Relaxed structures: SrHfPt

In SrHfPt, every Hf atom was replaced by Ti or Ta. Each began in the structure of SrHfPt, and the atoms and the lattice relaxed within its symmetry.

SrHfPt (P4/nmm), relaxed in LDA (Quantum ESPRESSO):
{"group": "P4/nmm", "origin": 2, "cell": {"a": 4.619, "c": 7.153}, "sites": [["Hf", "2a", 0.25, 0.75, 0], ["Pt", "2c", 0.25, 0.25, 0.1782], ["Sr", "2c", 0.25, 0.25, 0.634]]}

SrHfPt (P4/nmm), relaxed in LAK (VASP):
{"group": "P4/nmm", "origin": 2, "cell": {"a": 4.718, "c": 7.545}, "sites": [["Hf", "2a", 0.25, 0.75, 0], ["Pt", "2c", 0.25, 0.25, 0.1742], ["Sr", "2c", 0.25, 0.25, 0.6366]]}

SrHfPt (P4/nmm), relaxed in MS0 (VASP):
{"group": "P4/nmm", "origin": 2, "cell": {"a": 4.659, "c": 7.43}, "sites": [["Hf", "2a", 0.25, 0.75, 0], ["Pt", "2c", 0.25, 0.25, 0.172], ["Sr", "2c", 0.25, 0.25, 0.6378]]}

SrHfPt (P4/nmm), relaxed in HSE12s (our DFT code):
{"group": "P4/nmm", "origin": 2, "cell": {"a": 4.685, "c": 7.528}, "sites": [["Hf", "2a", 0.25, 0.75, 0], ["Pt", "2c", 0.25, 0.25, 0.1738], ["Sr", "2c", 0.25, 0.25, 0.6356]]}

SrHfPt (P4/nmm), relaxed in WC (SIESTA):
{"group": "P4/nmm", "origin": 2, "cell": {"a": 4.657, "c": 7.271}, "sites": [["Hf", "2a", 0.25, 0.75, 0], ["Pt", "2c", 0.25, 0.25, 0.1778], ["Sr", "2c", 0.25, 0.25, 0.6356]]}

SrTiPt (P4/nmm), relaxed in PBEsol (our DFT code):
{"group": "P4/nmm", "origin": 2, "cell": {"a": 4.472, "c": 7.245}, "sites": [["Pt", "2c", 0.25, 0.25, 0.1685], ["Sr", "2c", 0.25, 0.25, 0.6482], ["Ti", "2a", 0.25, 0.75, 0]]}

SrTiPt (P4/nmm), relaxed in LDA (Quantum ESPRESSO):
{"group": "P4/nmm", "origin": 2, "cell": {"a": 4.439, "c": 7.068}, "sites": [["Pt", "2c", 0.25, 0.25, 0.1701], ["Sr", "2c", 0.25, 0.25, 0.6457], ["Ti", "2a", 0.25, 0.75, 0]]}

SrTiPt (P4/nmm), relaxed in LAK (VASP):
{"group": "P4/nmm", "origin": 2, "cell": {"a": 4.542, "c": 7.495}, "sites": [["Pt", "2c", 0.25, 0.25, 0.1671], ["Sr", "2c", 0.25, 0.25, 0.6499], ["Ti", "2a", 0.25, 0.75, 0]]}

SrTiPt (P4/nmm), relaxed in MS0 (VASP):
{"group": "P4/nmm", "origin": 2, "cell": {"a": 4.491, "c": 7.421}, "sites": [["Pt", "2c", 0.25, 0.25, 0.1657], ["Sr", "2c", 0.25, 0.25, 0.6495], ["Ti", "2a", 0.25, 0.75, 0]]}

SrTiPt (P4/nmm), relaxed in HSE06 (our DFT code):
{"group": "P4/nmm", "origin": 2, "cell": {"a": 4.462, "c": 7.604}, "sites": [["Pt", "2c", 0.25, 0.25, 0.1641], ["Sr", "2c", 0.25, 0.25, 0.6529], ["Ti", "2a", 0.25, 0.75, 0]]}

SrTiPt (P4/nmm), relaxed in HSE12s (our DFT code):
{"group": "P4/nmm", "origin": 2, "cell": {"a": 4.453, "c": 7.643}, "sites": [["Pt", "2c", 0.25, 0.25, 0.1632], ["Sr", "2c", 0.25, 0.25, 0.6531], ["Ti", "2a", 0.25, 0.75, 0]]}

SrTiPt (P4/nmm), relaxed in WC (SIESTA):
{"group": "P4/nmm", "origin": 2, "cell": {"a": 4.487, "c": 7.179}, "sites": [["Pt", "2c", 0.25, 0.25, 0.17], ["Sr", "2c", 0.25, 0.25, 0.6471], ["Ti", "2a", 0.25, 0.75, 0]]}

SrTaPt (P4/nmm), relaxed in PBEsol (our DFT code):
{"group": "P4/nmm", "origin": 2, "cell": {"a": 4.635, "c": 6.99}, "sites": [["Pt", "2c", 0.25, 0.25, 0.1627], ["Sr", "2c", 0.25, 0.25, 0.6353], ["Ta", "2a", 0.25, 0.75, 0]]}

SrTaPt (P4/nmm), relaxed in LDA (Quantum ESPRESSO):
{"group": "P4/nmm", "origin": 2, "cell": {"a": 4.604, "c": 6.875}, "sites": [["Pt", "2c", 0.25, 0.25, 0.1637], ["Sr", "2c", 0.25, 0.25, 0.6341], ["Ta", "2a", 0.25, 0.75, 0]]}

SrTaPt (P4/nmm), relaxed in LAK (VASP):
{"group": "P4/nmm", "origin": 2, "cell": {"a": 4.697, "c": 7.181}, "sites": [["Pt", "2c", 0.25, 0.25, 0.1611], ["Sr", "2c", 0.25, 0.25, 0.6353], ["Ta", "2a", 0.25, 0.75, 0]]}

SrTaPt (P4/nmm), relaxed in MS0 (VASP):
{"group": "P4/nmm", "origin": 2, "cell": {"a": 4.635, "c": 7.1}, "sites": [["Pt", "2c", 0.25, 0.25, 0.159], ["Sr", "2c", 0.25, 0.25, 0.6373], ["Ta", "2a", 0.25, 0.75, 0]]}

SrTaPt (P4/nmm), relaxed in HSE06 (our DFT code):
{"group": "P4/nmm", "origin": 2, "cell": {"a": 4.638, "c": 7.173}, "sites": [["Pt", "2c", 0.25, 0.25, 0.1612], ["Sr", "2c", 0.25, 0.25, 0.6356], ["Ta", "2a", 0.25, 0.75, 0]]}

SrTaPt (P4/nmm), relaxed in HSE12s (our DFT code):
{"group": "P4/nmm", "origin": 2, "cell": {"a": 4.637, "c": 7.155}, "sites": [["Pt", "2c", 0.25, 0.25, 0.1608], ["Sr", "2c", 0.25, 0.25, 0.6347], ["Ta", "2a", 0.25, 0.75, 0]]}

SrTaPt (P4/nmm), relaxed in WC (SIESTA):
{"group": "P4/nmm", "origin": 2, "cell": {"a": 4.638, "c": 6.988}, "sites": [["Pt", "2c", 0.25, 0.25, 0.1636], ["Sr", "2c", 0.25, 0.25, 0.6355], ["Ta", "2a", 0.25, 0.75, 0]]}

SrTiPt (P4/nmm), held on the lattice of SrHfPt, relaxed in r2SCAN (our DFT code):
{"group": "P4/nmm", "origin": 2, "cell": {"a": 4.69, "c": 7.407}, "sites": [["Pt", "2c", 0.25, 0.25, 0.1559], ["Sr", "2c", 0.25, 0.25, 0.6552], ["Ti", "2a", 0.25, 0.75, 0]]}

SrTiPt (P4/nmm), held on the lattice of SrHfPt, relaxed in PBEsol (our DFT code):
{"group": "P4/nmm", "origin": 2, "cell": {"a": 4.657, "c": 7.301}, "sites": [["Pt", "2c", 0.25, 0.25, 0.1568], ["Sr", "2c", 0.25, 0.25, 0.6552], ["Ti", "2a", 0.25, 0.75, 0]]}

SrTiPt (P4/nmm), held on the lattice of SrHfPt, relaxed in LDA (Quantum ESPRESSO):
{"group": "P4/nmm", "origin": 2, "cell": {"a": 4.619, "c": 7.153}, "sites": [["Pt", "2c", 0.25, 0.25, 0.1582], ["Sr", "2c", 0.25, 0.25, 0.653], ["Ti", "2a", 0.25, 0.75, 0]]}

SrTiPt (P4/nmm), held on the lattice of SrHfPt, relaxed in LAK (VASP):
{"group": "P4/nmm", "origin": 2, "cell": {"a": 4.718, "c": 7.546}, "sites": [["Pt", "2c", 0.25, 0.25, 0.1568], ["Sr", "2c", 0.25, 0.25, 0.6566], ["Ti", "2a", 0.25, 0.75, 0]]}

SrTiPt (P4/nmm), held on the lattice of SrHfPt, relaxed in MS0 (VASP):
{"group": "P4/nmm", "origin": 2, "cell": {"a": 4.659, "c": 7.429}, "sites": [["Pt", "2c", 0.25, 0.25, 0.1561], ["Sr", "2c", 0.25, 0.25, 0.6545], ["Ti", "2a", 0.25, 0.75, 0]]}

SrTiPt (P4/nmm), held on the lattice of SrHfPt, relaxed in HSE06 (our DFT code):
{"group": "P4/nmm", "origin": 2, "cell": {"a": 4.678, "c": 7.548}, "sites": [["Pt", "2c", 0.25, 0.25, 0.153], ["Sr", "2c", 0.25, 0.25, 0.6587], ["Ti", "2a", 0.25, 0.75, 0]]}

SrTiPt (P4/nmm), held on the lattice of SrHfPt, relaxed in HSE12s (our DFT code):
{"group": "P4/nmm", "origin": 2, "cell": {"a": 4.685, "c": 7.53}, "sites": [["Pt", "2c", 0.25, 0.25, 0.1523], ["Sr", "2c", 0.25, 0.25, 0.6576], ["Ti", "2a", 0.25, 0.75, 0]]}

SrTiPt (P4/nmm), held on the lattice of SrHfPt, relaxed in WC (SIESTA):
{"group": "P4/nmm", "origin": 2, "cell": {"a": 4.657, "c": 7.271}, "sites": [["Pt", "2c", 0.25, 0.25, 0.1589], ["Sr", "2c", 0.25, 0.25, 0.6542], ["Ti", "2a", 0.25, 0.75, 0]]}
